Relaxed structures: HfTaN2

In HfTaN2, one Hf atom in 9 was replaced by Ti, Zr or Sn. All runs used one cell of 36 atoms, in which the atoms and the lattice relaxed.

HfTaN2 (P-3m1), relaxed in SOGGA (VASP):
{"group": "P-3m1", "cell": {"a": 2.971, "c": 5.797}, "sites": [["Hf", "1a", 0, 0, 0], ["N", "2d", "1/3", "2/3", 0.2577], ["Ta", "1b", 0, 0, 0.5]]}

HfTaN2 (P-3m1), relaxed in HSE06 (our DFT code):
{"group": "P-3m1", "cell": {"a": 2.994, "c": 5.813}, "sites": [["Hf", "1a", 0, 0, 0], ["N", "2d", "1/3", "2/3", 0.2594], ["Ta", "1b", 0, 0, 0.5]]}

HfTaN2 (P-3m1), relaxed in HSE12s (our DFT code):
{"group": "P-3m1", "cell": {"a": 2.991, "c": 5.795}, "sites": [["Hf", "1a", 0, 0, 0], ["N", "2d", "1/3", "2/3", 0.2594], ["Ta", "1b", 0, 0, 0.5]]}

Ti substituting for Hf in HfTaN2 (P-3m1), 1 in 9, relaxed in r2SCAN (our DFT code):
{"group": "R-3m", "cell": {"a": 8.982, "c": 17.381}, "sites": [["Hf", "6c", 0, 0, 0.3332], ["Hf", "18f", 0, 0.3304, 0], ["N", "18h", 0.1095, 0.219, 0.9158], ["N", "18h", 0.1107, 0.5553, 0.2466], ["N", "18h", 0.1109, 0.5555, 0.9144], ["Ta", "3b", 0, 0, 0.5], ["Ta", "6c", 0, 0, 0.1648], ["Ta", "18g", 0, 0.3363, 0.5], ["Ti", "3a", 0, 0, 0]]}

Ti substituting for Hf in HfTaN2 (P-3m1), 1 in 9, relaxed in PBEsol (our DFT code):
{"group": "R-3m", "cell": {"a": 8.92, "c": 17.356}, "sites": [["Hf", "6c", 0, 0, 0.333], ["Hf", "18f", 0, 0.3305, 0], ["N", "18h", 0.1095, 0.219, 0.9152], ["N", "18h", 0.1108, 0.5554, 0.2469], ["N", "18h", 0.111, 0.5555, 0.9139], ["Ta", "3b", 0, 0, 0.5], ["Ta", "6c", 0, 0, 0.1647], ["Ta", "18g", 0, 0.3345, 0.5], ["Ti", "3a", 0, 0, 0]]}

Ti substituting for Hf in HfTaN2 (P-3m1), 1 in 9, relaxed in SOGGA (VASP):
{"group": "R-3m", "cell": {"a": 8.895, "c": 17.311}, "sites": [["Hf", "6c", 0, 0, 0.333], ["Hf", "18f", 0, 0.3305, 0], ["N", "18h", 0.1096, 0.2192, 0.9156], ["N", "18h", 0.1109, 0.5554, 0.2475], ["N", "18h", 0.1109, 0.5555, 0.9145], ["Ta", "3b", 0, 0, 0.5], ["Ta", "6c", 0, 0, 0.1649], ["Ta", "18g", 0, 0.3343, 0.5], ["Ti", "3a", 0, 0, 0]]}

Ti substituting for Hf in HfTaN2 (P-3m1), 1 in 9, relaxed in HSE06 (our DFT code):
{"group": "R-3m", "cell": {"a": 8.961, "c": 17.345}, "sites": [["Hf", "6c", 0, 0, 0.3334], ["Hf", "18f", 0, 0.3298, 0], ["N", "18h", 0.1093, 0.2186, 0.9156], ["N", "18h", 0.1105, 0.5553, 0.2462], ["N", "18h", 0.111, 0.5555, 0.9145], ["Ta", "3b", 0, 0, 0.5], ["Ta", "6c", 0, 0, 0.165], ["Ta", "18g", 0, 0.3367, 0.5], ["Ti", "3a", 0, 0, 0]]}

Ti substituting for Hf in HfTaN2 (P-3m1), 1 in 9, relaxed in HSE12s (our DFT code):
{"group": "R-3m", "cell": {"a": 8.952, "c": 17.292}, "sites": [["Hf", "6c", 0, 0, 0.3334], ["Hf", "18f", 0, 0.33, 0], ["N", "18h", 0.1092, 0.2184, 0.9157], ["N", "18h", 0.1105, 0.5553, 0.2462], ["N", "18h", 0.111, 0.5555, 0.9144], ["Ta", "3b", 0, 0, 0.5], ["Ta", "6c", 0, 0, 0.1649], ["Ta", "18g", 0, 0.3369, 0.5], ["Ti", "3a", 0, 0, 0]]}

Zr substituting for Hf in HfTaN2 (P-3m1), 1 in 9, relaxed in r2SCAN (our DFT code):
{"group": "R-3m", "cell": {"a": 9.01, "c": 17.479}, "sites": [["Hf", "6c", 0, 0, 0.3327], ["Hf", "18f", 0, 0.3318, 0], ["N", "18h", 0.1083, 0.5542, 0.5778], ["N", "18h", 0.1107, 0.2214, 0.5816], ["N", "18h", 0.1109, 0.5554, 0.9138], ["Ta", "3b", 0, 0, 0.5], ["Ta", "6c", 0, 0, 0.1667], ["Ta", "18g", 0, 0.3295, 0.5], ["Zr", "3a", 0, 0, 0]]}

Zr substituting for Hf in HfTaN2 (P-3m1), 1 in 9, relaxed in PBEsol (our DFT code):
{"group": "R-3m", "cell": {"a": 8.946, "c": 17.449}, "sites": [["Hf", "6c", 0, 0, 0.3332], ["Hf", "18f", 0, 0.3328, 0], ["N", "18h", 0.109, 0.5545, 0.5791], ["N", "18h", 0.1109, 0.2218, 0.5805], ["N", "18h", 0.1111, 0.5555, 0.9135], ["Ta", "3b", 0, 0, 0.5], ["Ta", "6c", 0, 0, 0.1668], ["Ta", "18g", 0, 0.3325, 0.5], ["Zr", "3a", 0, 0, 0]]}

Zr substituting for Hf in HfTaN2 (P-3m1), 1 in 9, relaxed in SOGGA (VASP):
{"group": "R-3m", "cell": {"a": 8.922, "c": 17.401}, "sites": [["Hf", "6c", 0, 0, 0.3331], ["Hf", "18f", 0, 0.3326, 0], ["N", "18h", 0.1086, 0.5543, 0.5795], ["N", "18h", 0.1109, 0.2217, 0.5812], ["N", "18h", 0.111, 0.5555, 0.9141], ["Ta", "3b", 0, 0, 0.5], ["Ta", "6c", 0, 0, 0.1668], ["Ta", "18g", 0, 0.3322, 0.5], ["Zr", "3a", 0, 0, 0]]}

Zr substituting for Hf in HfTaN2 (P-3m1), 1 in 9, relaxed in HSE06 (our DFT code):
{"group": "R-3m", "cell": {"a": 8.988, "c": 17.441}, "sites": [["Hf", "6c", 0, 0, 0.3328], ["Hf", "18f", 0, 0.3319, 0], ["N", "18h", 0.1089, 0.5544, 0.5784], ["N", "18h", 0.1107, 0.2215, 0.5812], ["N", "18h", 0.1108, 0.5554, 0.9136], ["Ta", "3b", 0, 0, 0.5], ["Ta", "6c", 0, 0, 0.1667], ["Ta", "18g", 0, 0.3305, 0.5], ["Zr", "3a", 0, 0, 0]]}

Zr substituting for Hf in HfTaN2 (P-3m1), 1 in 9, relaxed in HSE12s (our DFT code):
{"group": "R-3m", "cell": {"a": 8.98, "c": 17.386}, "sites": [["Hf", "6c", 0, 0, 0.3328], ["Hf", "18f", 0, 0.3318, 0], ["N", "18h", 0.1088, 0.5544, 0.5783], ["N", "18h", 0.1107, 0.2214, 0.5813], ["N", "18h", 0.1109, 0.5555, 0.9136], ["Ta", "3b", 0, 0, 0.5], ["Ta", "6c", 0, 0, 0.1667], ["Ta", "18g", 0, 0.3302, 0.5], ["Zr", "3a", 0, 0, 0]]}

Sn substituting for Hf in HfTaN2 (P-3m1), 1 in 9, relaxed in r2SCAN (our DFT code):
{"group": "R-3m", "cell": {"a": 9.013, "c": 17.713}, "sites": [["Hf", "6c", 0, 0, 0.3323], ["Hf", "18f", 0, 0.329, 0], ["N", "18h", 0.1024, 0.5512, 0.5661], ["N", "18h", 0.107, 0.5535, 0.9149], ["N", "18h", 0.111, 0.2221, 0.5841], ["Sn", "3a", 0, 0, 0], ["Ta", "3b", 0, 0, 0.5], ["Ta", "6c", 0, 0, 0.1689], ["Ta", "18g", 0, 0.3223, 0.5]]}

Sn substituting for Hf in HfTaN2 (P-3m1), 1 in 9, relaxed in PBEsol (our DFT code):
{"group": "R-3m", "cell": {"a": 8.955, "c": 17.636}, "sites": [["Hf", "6c", 0, 0, 0.3329], ["Hf", "18f", 0, 0.3308, 0], ["N", "18h", 0.1001, 0.5501, 0.5691], ["N", "18h", 0.1076, 0.5538, 0.9143], ["N", "18h", 0.1108, 0.2217, 0.583], ["Sn", "3a", 0, 0, 0], ["Ta", "3b", 0, 0, 0.5], ["Ta", "6c", 0, 0, 0.1689], ["Ta", "18g", 0, 0.3258, 0.5]]}

Sn substituting for Hf in HfTaN2 (P-3m1), 1 in 9, relaxed in SOGGA (VASP):
{"group": "R-3m", "cell": {"a": 8.928, "c": 17.58}, "sites": [["Hf", "6c", 0, 0, 0.3329], ["Hf", "18f", 0, 0.3309, 0], ["N", "18h", 0.0997, 0.5498, 0.5701], ["N", "18h", 0.1078, 0.5539, 0.9148], ["N", "18h", 0.1108, 0.2216, 0.5834], ["Sn", "3a", 0, 0, 0], ["Ta", "3b", 0, 0, 0.5], ["Ta", "6c", 0, 0, 0.1689], ["Ta", "18g", 0, 0.3261, 0.5]]}

Sn substituting for Hf in HfTaN2 (P-3m1), 1 in 9, relaxed in HSE06 (our DFT code):
{"group": "R-3m", "cell": {"a": 8.993, "c": 17.672}, "sites": [["Hf", "6c", 0, 0, 0.3325], ["Hf", "18f", 0, 0.3294, 0], ["N", "18h", 0.1019, 0.5509, 0.5667], ["N", "18h", 0.1072, 0.5536, 0.9144], ["N", "18h", 0.1111, 0.2221, 0.5836], ["Sn", "3a", 0, 0, 0], ["Ta", "3b", 0, 0, 0.5], ["Ta", "6c", 0, 0, 0.1689], ["Ta", "18g", 0, 0.3232, 0.5]]}

Sn substituting for Hf in HfTaN2 (P-3m1), 1 in 9, relaxed in HSE12s (our DFT code):
{"group": "R-3m", "cell": {"a": 8.984, "c": 17.621}, "sites": [["Hf", "6c", 0, 0, 0.3326], ["Hf", "18f", 0, 0.329, 0], ["N", "18h", 0.1018, 0.5509, 0.5665], ["N", "18h", 0.1073, 0.5537, 0.9144], ["N", "18h", 0.1111, 0.2222, 0.5836], ["Sn", "3a", 0, 0, 0], ["Ta", "3b", 0, 0, 0.5], ["Ta", "6c", 0, 0, 0.1691], ["Ta", "18g", 0, 0.3233, 0.5]]}
